Magnetic moments of RbNi2O3 (P-1)

The starting structure is that of KPd2O3 (R-3m), with Pd replaced by Ni, and K replaced by Rb.

VASP relaxed the atoms and the lattice in PBE+U, with PBE PAW potentials (O, Ni_pv, Rb_sv), a 520 eV cutoff, Gaussian smearing of 0.05 eV, U = 6.2 eV on Ni d and 5×5×5 k-points along the computed cell's own vectors. r2SCAN was run once at that geometry, with no U, from the same starting spins. The spins are collinear and spin–orbit coupling is left out, so no moment has an orbital part. An atom's moment is the part within a sphere round it, so the atoms' moments needn't add up to the cell's. In a test, such moments on V to Ni lay typically 0.2 to 0.4 μB from measured ordered moments. In a test, a search of spin orders like the one below ended with antiparallel spins for three in four known antiferromagnets, and with parallel ones for seven in eight ferromagnets.

Computing times, on virtual CPUs of a shared server
Method | k-points | Work | Runs | Total CPU time
PBE+U (VASP) | 5×5×5 | 1 cell of 12 atoms, relaxed | 36 | 61 h
r2SCAN (VASP) | 5×5×5 | 1 cell of 12 atoms, fixed geometry | 1 | 2.7 h
A total includes any relaxation, mostly from another method's geometry, and further runs for band edges, spin states, other properties or references, whose cells and meshes can differ.

In a metal, r2SCAN tends to overstate moments. The PBE+U formation energy is against the pure elements, each relaxed by the same method but with no U on Ni. It includes the fitted corrections of Wang et al. (2021) that the Materials Project uses: −0.687 eV for each O and −2.541 eV for each Ni. In a test on known compounds, such values lay typically 0.05 eV per atom from measured enthalpies, and over 0.18 in one case of ten. It doesn't show whether the crystal is stable against other compounds.

The crystal is triclinic (P-1). Its 12-atom cell in extended XYZ format, in Å:
12
Lattice="3.0539 1.7514 6.4293 -3.0233 1.7057 6.4274 -0.0243 -3.4076 6.4149" pbc="T T T"
O -1.454 -0.813 13.762
O 0.078 1.646 13.775
O 1.481 -0.683 13.788
O 1.464 0.852 5.486
O -0.067 -1.607 5.474
O -1.471 0.722 5.461
Ni -1.506 0.872 12.838
Ni 1.532 0.895 12.839
Ni 0.017 1.723 6.417
Ni 0.033 3.452 12.845
Rb -0.013 0.014 16.074
Rb 0.024 0.025 3.174

Spin moments in μB, in the same order of atoms:
PBE+U: 0.03 −0.10 −0.01 0.03 −0.10 −0.01 1.67 1.19 1.73 1.56 0.00 0.00
r2SCAN: −0.04 −0.05 −0.04 −0.04 −0.05 −0.04 0.35 0.05 0.56 1.07 0.00 0.00

Property | Method and value
Net spin moment of the 12-atom cell | PBE+U gives 6.00 μB, r2SCAN gives 1.73 μB
Formation energy | PBE+U gives −1.115 eV/atom
Volume | PBE+U gives 16.71 Å³ per atom

In PBE+U the state given has parallel spins, and no gap or one of under 0.1 eV. Its spins started with sizes of 3 μB on Ni. The crystal was first relaxed from a start with parallel spins, and two other patterns of signs were then tried at that geometry. The first state was taken further. The nearest other had antiparallel spins that cancel, and lay within 1 meV per atom of Ni of it, above or below. So small a difference leaves the true order open. The same was done from low starting moments on Ni, which ended 41 meV per atom higher, with up to 1.2 μB on Ni. While the symmetry was kept, the lowest of these states had partly filled d levels and no gap. So it was relaxed again with no symmetry, which lets the d orbitals fill otherwise. That lowered it by 20 meV per atom, and gave the structure and values here. The orders weren't compared again. Any distortions of under 0.02 Å were then averaged out. The crystal started in the space group R-3m and ended in P-1. That change may belong to this one state at 0 K, and need not be seen in a sample. r2SCAN reached another spin state than PBE+U did.